RbLaAu4O8 (I-4)

The starting structure is that of BaAu2O4 (I4_1/a), with Ba replaced by equal parts of Rb and La in one ordered arrangement.

Method
PBEsol: plane-wave DFT (VASP), gave the structure
HSE06@PBE: hybrid DFT (GPAW), at the PBEsol geometry
MACE-MPA-0: machine-learned potential, relaxed for itself
SCAN: meta-GGA DFT (VASP), at the PBEsol geometry

Computing times, on virtual CPUs of a shared server
Method | k-points | One run
PBEsol (VASP) | 5×5×5 | not given
SCAN (VASP) | 5×5×5 | not given
HSE06@PBE (GPAW) | 3×3×3 | 6 min on 6 CPUs
MACE-MPA-0 | n/a | under 1 s on 1 CPU
One run is the wall time to compute the 14-atom cell from scratch, at fixed geometry with those k-points, plus any analysis of its bands, orbitals and charges, which differs between methods.

In PBEsol, the conduction edge lies off the points of symmetry and was only roughly located, which at times puts the electron mass 10% or more off. A review of the runs doubts the harmonic-mean electron mass, as the k-points may have missed a band edge, or a crossing of bands.

Structure
{"space_group": "I-4 (No. 82)", "abc_angstrom": [6.283, 6.283, 10.175], "angles": [90, 90, 90], "sites": [["O", "8g", 0.3214, 0.2661, 0.2931], ["O", "8g", 0.2174, 0.3771, 0.0515], ["Rb", "2a", 0, 0, 0], ["La", "2c", 0, 0.5, 0.25], ["Au", "8g", 0.4846, 0.2525, 0.1249]]}

Rb has 8 O at 2.78 to 2.80 Å; La has 8 O at 2.54 to 2.56 Å; Au has 4 O at 2.00 to 2.01 Å.

Stability
At 0 K, MACE-MPA-0 finds no imaginary vibration at the zone centre.

Properties
Property | Method and value
Band gap (eV) | PBEsol gives 1.46, HSE06@PBE gives 3.15, SCAN gives 2.00
Formation energy (eV/atom) | PBEsol gives −1.078, MACE-MPA-0 gives −1.084
Volume per atom (Å³) | PBEsol gives 14.35, MACE-MPA-0 gives 15.12
Bulk modulus (GPa) | MACE-MPA-0 gives 88
Harmonic-mean electron mass (m_e) | PBEsol gives 1.329

In PBEsol the gap is indirect; the valence edge is mainly O p and Au d; the conduction edge is mainly Au d and O p.